Co7SnAl4 (P-3m1)

This crystal was modelled from Fe7GaAl4 (P-3m1) by replacing Ga by Sn, then replacing Fe by Co.

PBEsol: plane-wave DFT, gave the structure
HSEsol: hybrid DFT, relaxed for itself
SevenNet-l3i5: machine-learned potential, relaxed for itself
r2SCAN: meta-GGA DFT, relaxed for itself

Computing times, on virtual CPUs of a shared Intel Xeon server
Method | k-points | One run
PBEsol | 9×9×3 | 1.9 min on 1 CPU
r2SCAN | 9×9×3 | 3.3 min on 2 CPUs
HSEsol | 9×9×3 | 5.1 min on 16 CPUs
SevenNet-l3i5 | n/a | 1.6 s on 1 CPU
PBEsol+DMFT (w2dynamics) | 10×10×4 | not given
One run is the wall time to compute the 12-atom cell from scratch, at fixed geometry with those k-points, plus any analysis of its bands, orbitals and charges, which differs between methods. DMFT's k-points and times are for primitive cells, which can have fewer atoms, and one run covers its bands and all the iterations of its loop.

HSEsol tends to make a metal's bands too wide and its moments too large, so a GGA is often nearer to measurement. HSEsol is HSE06's screened hybrid on PBEsol in place of PBE. The density of states is a broadened average over interpolated bands, and can be 20% or more from the value at the Fermi level itself. Bulk Co7SnAl4 was computed with parallel spins. At its relaxed geometry under PBEsol, the lower of two antiparallel starts ends within 15 meV per magnetic atom, so the true order is left open.

Property | Method and value
Formation energy (eV/atom) | PBEsol gives −0.240, SevenNet-l3i5 gives −0.285
Spin moment per atom (μB) | PBEsol gives 0.59, HSEsol gives 0.89, r2SCAN gives 0.80
Volume per atom (Å³) | PBEsol gives 11.98, SevenNet-l3i5 gives 12.48
Bulk modulus (GPa) | PBEsol gives 174, SevenNet-l3i5 gives 164
Density of states within 0.4 eV of E_F (states/eV per atom) | PBEsol gives 0.89, HSEsol gives 0.34, r2SCAN gives 0.58
Shear modulus (GPa) | PBEsol gives 69, SevenNet-l3i5 gives 39

It has no band gap in PBEsol, and the states at the Fermi level are mainly Co d. It has none in HSEsol either. Dynamical mean-field theory (PBEsol+DMFT in w2dynamics; U = 7.3 eV and J = 0.88 eV on Co d) describes the paramagnet at 600 K. Such results depend on U and J. The paramagnet is a metal whose quasiparticles are damped, so its mass enhancement is rough. It has a mass enhancement of 2.2 and unscreened d moments of up to 0.8 μB.

At 0 K, PBEsol finds no imaginary vibration at the zone centre.

{"space_group": "P-3m1 (No. 164)", "abc_angstrom": [4.01, 4.01, 10.33], "angles": [90, 90, 120], "sites": [["Al", "2d", 0.6667, 0.3333, 0.3259], ["Al", "2d", 0.6667, 0.3333, 0.0751], ["Co", "1a", 0, 0, 0], ["Co", "2c", 0, 0, 0.2399], ["Co", "2d", 0.3333, 0.6667, 0.1647], ["Co", "2d", 0.3333, 0.6667, 0.4067], ["Sn", "1b", 0, 0, 0.5]]}